Computed properties of CoHfF6 (Fm-3m)

CoHfF6 was derived from CoZrF6 (Fm-3m) by replacing Zr by Hf.

The geometry is from r2SCAN (our DFT code, 500 eV cutoff) under symmetry constraints. Values from PBEsol (our DFT code), the machine-learned potential PET-OMat-S and LDA (VASP) follow a separate relaxation.

Computing times, on virtual CPUs of a shared Intel Xeon (Granite Rapids) server
Method | k-points | One run
r2SCAN (our DFT code) | 8×8×8 | 2.6 min on 1 CPU
r2SCAN (VASP) | 8×8×8 | not given
PBEsol (our DFT code) | 8×8×8 | 96 s on 1 CPU
LDA (VASP) | 8×8×8 | not given
r2SCAN+rVV10 (our DFT code) | 8×8×8 | 2 min on 1 CPU
HSE06 (VASP) | 4×4×4 | not given
PET-OMat-S | n/a | under 1 s on 1 CPU
One run is the wall time to compute the 8-atom cell from scratch, at fixed geometry with those k-points, plus any analysis of its bands, orbitals and charges, which differs between methods.

r2SCAN often misses the gap of magnetic compounds like this one. The density of states is a broadened average over interpolated bands, and can be 20% or more from the value at the Fermi level itself. The spins were started parallel, and another order may lie lower. A review of the runs doubts the band gap and density of states, as the run may have ended in a false, metastable or unconverged electronic or spin state.

data_CoHfF6
_symmetry_space_group_name_H-M 'Fm-3m'
_symmetry_Int_Tables_number 225
_cell_length_a 8.028
_cell_length_b 8.028
_cell_length_c 8.028
_cell_angle_alpha 90
_cell_angle_beta 90
_cell_angle_gamma 90
loop_
_atom_site_label
_atom_site_fract_x
_atom_site_fract_y
_atom_site_fract_z
F1 0 0 0.2509
Co1 0 0 0
Hf1 0 0 0.5

Property | r2SCAN | PBEsol | PET-OMat-S | LDA
Formation energy (eV/atom) | −3.302 | −2.939 | n/a | n/a
Spin moment per atom (μB) | 0.38 | 0.38 | n/a | 0.38
Volume per atom (Å³) | 16.17 | 16.06 | 16.62 | 15.27
Bulk modulus (GPa) | n/a | n/a | 81 | n/a
Density of states at E_F (states/eV per atom) | 0.98 | 0.95 | n/a | 0.91

It has no band gap in r2SCAN, and the states at the Fermi level are mainly Co d.

At 0 K, PET-OMat-S finds no imaginary vibration in a supercell of 64 atoms.